Relaxed structures: VWP2

In VWP2, every W atom was replaced by Nb, Ta or Re. Each began in the structure of VWP2, and the atoms and the lattice relaxed within its symmetry.

VWP2 (P-3m1), relaxed in PBEsol (our DFT code):
{"group": "P-3m1", "cell": {"a": 3.139, "c": 6.341}, "sites": [["P", "2d", "1/3", "2/3", 0.2397], ["V", "1a", 0, 0, 0], ["W", "1b", 0, 0, 0.5]]}

VWP2 (P-3m1), relaxed in r2SCAN-L (VASP):
{"group": "P-3m1", "cell": {"a": 3.189, "c": 6.341}, "sites": [["P", "2d", "1/3", "2/3", 0.2403], ["V", "1a", 0, 0, 0], ["W", "1b", 0, 0, 0.5]]}

VWP2 (P-3m1), relaxed in r2SCAN+SOC (our DFT code):
{"group": "P-3m1", "cell": {"a": 3.173, "c": 6.328}, "sites": [["P", "2d", "1/3", "2/3", 0.2406], ["V", "1a", 0, 0, 0], ["W", "1b", 0, 0, 0.5]]}

VWP2 (P-3m1), relaxed in HSE06 (our DFT code):
{"group": "P-3m1", "cell": {"a": 3.136, "c": 6.34}, "sites": [["P", "2d", "1/3", "2/3", 0.2394], ["V", "1a", 0, 0, 0], ["W", "1b", 0, 0, 0.5]]}

VWP2 (P-3m1), relaxed in HSEsol (our DFT code):
{"group": "P-3m1", "cell": {"a": 3.114, "c": 6.312}, "sites": [["P", "2d", "1/3", "2/3", 0.2389], ["V", "1a", 0, 0, 0], ["W", "1b", 0, 0, 0.5]]}

VNbP2 (P-3m1), relaxed in PBEsol (our DFT code):
{"group": "P-3m1", "cell": {"a": 3.2, "c": 6.434}, "sites": [["Nb", "1b", 0, 0, 0.5], ["P", "2d", "1/3", "2/3", 0.2342], ["V", "1a", 0, 0, 0]]}

VNbP2 (P-3m1), relaxed in r2SCAN-L (VASP):
{"group": "P-3m1", "cell": {"a": 3.268, "c": 6.399}, "sites": [["Nb", "1b", 0, 0, 0.5], ["P", "2d", "1/3", "2/3", 0.2343], ["V", "1a", 0, 0, 0]]}

VNbP2 (P-3m1), relaxed in r2SCAN+SOC (our DFT code):
{"group": "P-3m1", "cell": {"a": 3.255, "c": 6.4}, "sites": [["Nb", "1b", 0, 0, 0.5], ["P", "2d", "1/3", "2/3", 0.2341], ["V", "1a", 0, 0, 0]]}

VNbP2 (P-3m1), relaxed in HSE06 (our DFT code):
{"group": "P-3m1", "cell": {"a": 3.204, "c": 6.427}, "sites": [["Nb", "1b", 0, 0, 0.5], ["P", "2d", "1/3", "2/3", 0.2331], ["V", "1a", 0, 0, 0]]}

VNbP2 (P-3m1), relaxed in HSEsol (our DFT code):
{"group": "P-3m1", "cell": {"a": 3.178, "c": 6.404}, "sites": [["Nb", "1b", 0, 0, 0.5], ["P", "2d", "1/3", "2/3", 0.2327], ["V", "1a", 0, 0, 0]]}

VTaP2 (P-3m1), relaxed in PBEsol (our DFT code):
{"group": "P-3m1", "cell": {"a": 3.194, "c": 6.429}, "sites": [["P", "2d", "1/3", "2/3", 0.2345], ["Ta", "1b", 0, 0, 0.5], ["V", "1a", 0, 0, 0]]}

VTaP2 (P-3m1), relaxed in r2SCAN-L (VASP):
{"group": "P-3m1", "cell": {"a": 3.257, "c": 6.399}, "sites": [["P", "2d", "1/3", "2/3", 0.2351], ["Ta", "1b", 0, 0, 0.5], ["V", "1a", 0, 0, 0]]}

VTaP2 (P-3m1), relaxed in r2SCAN+SOC (our DFT code):
{"group": "P-3m1", "cell": {"a": 3.242, "c": 6.395}, "sites": [["P", "2d", "1/3", "2/3", 0.2351], ["Ta", "1b", 0, 0, 0.5], ["V", "1a", 0, 0, 0]]}

VTaP2 (P-3m1), relaxed in HSE06 (our DFT code):
{"group": "P-3m1", "cell": {"a": 3.203, "c": 6.42}, "sites": [["P", "2d", "1/3", "2/3", 0.2333], ["Ta", "1b", 0, 0, 0.5], ["V", "1a", 0, 0, 0]]}

VTaP2 (P-3m1), relaxed in HSEsol (our DFT code):
{"group": "P-3m1", "cell": {"a": 3.176, "c": 6.395}, "sites": [["P", "2d", "1/3", "2/3", 0.2328], ["Ta", "1b", 0, 0, 0.5], ["V", "1a", 0, 0, 0]]}

VReP2 (P-3m1), relaxed in PBEsol (our DFT code):
{"group": "P-3m1", "cell": {"a": 3.133, "c": 6.233}, "sites": [["P", "2d", "1/3", "2/3", 0.241], ["Re", "1b", 0, 0, 0.5], ["V", "1a", 0, 0, 0]]}

VReP2 (P-3m1), relaxed in r2SCAN-L (VASP):
{"group": "P-3m1", "cell": {"a": 3.184, "c": 6.241}, "sites": [["P", "2d", "1/3", "2/3", 0.2415], ["Re", "1b", 0, 0, 0.5], ["V", "1a", 0, 0, 0]]}

VReP2 (P-3m1), relaxed in r2SCAN+SOC (our DFT code):
{"group": "P-3m1", "cell": {"a": 3.168, "c": 6.221}, "sites": [["P", "2d", "1/3", "2/3", 0.242], ["Re", "1b", 0, 0, 0.5], ["V", "1a", 0, 0, 0]]}

VReP2 (P-3m1), relaxed in HSE06 (our DFT code):
{"group": "P-3m1", "cell": {"a": 3.124, "c": 6.242}, "sites": [["P", "2d", "1/3", "2/3", 0.2408], ["Re", "1b", 0, 0, 0.5], ["V", "1a", 0, 0, 0]]}

VReP2 (P-3m1), relaxed in HSEsol (our DFT code):
{"group": "P-3m1", "cell": {"a": 3.103, "c": 6.213}, "sites": [["P", "2d", "1/3", "2/3", 0.2403], ["Re", "1b", 0, 0, 0.5], ["V", "1a", 0, 0, 0]]}

VTaP2 (P-3m1), held on the lattice of VWP2, relaxed in r2SCAN (our DFT code):
{"group": "P-3m1", "cell": {"a": 3.173, "c": 6.33}, "sites": [["P", "2d", "1/3", "2/3", 0.234], ["Ta", "1b", 0, 0, 0.5], ["V", "1a", 0, 0, 0]]}

VTaP2 (P-3m1), held on the lattice of VWP2, relaxed in PBEsol (our DFT code):
{"group": "P-3m1", "cell": {"a": 3.139, "c": 6.341}, "sites": [["P", "2d", "1/3", "2/3", 0.2335], ["Ta", "1b", 0, 0, 0.5], ["V", "1a", 0, 0, 0]]}

VTaP2 (P-3m1), held on the lattice of VWP2, relaxed in r2SCAN-L (VASP):
{"group": "P-3m1", "cell": {"a": 3.189, "c": 6.341}, "sites": [["P", "2d", "1/3", "2/3", 0.2339], ["Ta", "1b", 0, 0, 0.5], ["V", "1a", 0, 0, 0]]}

VTaP2 (P-3m1), held on the lattice of VWP2, relaxed in r2SCAN+SOC (our DFT code):
{"group": "P-3m1", "cell": {"a": 3.173, "c": 6.328}, "sites": [["P", "2d", "1/3", "2/3", 0.2339], ["Ta", "1b", 0, 0, 0.5], ["V", "1a", 0, 0, 0]]}

VTaP2 (P-3m1), held on the lattice of VWP2, relaxed in HSE06 (our DFT code):
{"group": "P-3m1", "cell": {"a": 3.136, "c": 6.338}, "sites": [["P", "2d", "1/3", "2/3", 0.2322], ["Ta", "1b", 0, 0, 0.5], ["V", "1a", 0, 0, 0]]}

VTaP2 (P-3m1), held on the lattice of VWP2, relaxed in HSEsol (our DFT code):
{"group": "P-3m1", "cell": {"a": 3.114, "c": 6.31}, "sites": [["P", "2d", "1/3", "2/3", 0.2318], ["Ta", "1b", 0, 0, 0.5], ["V", "1a", 0, 0, 0]]}
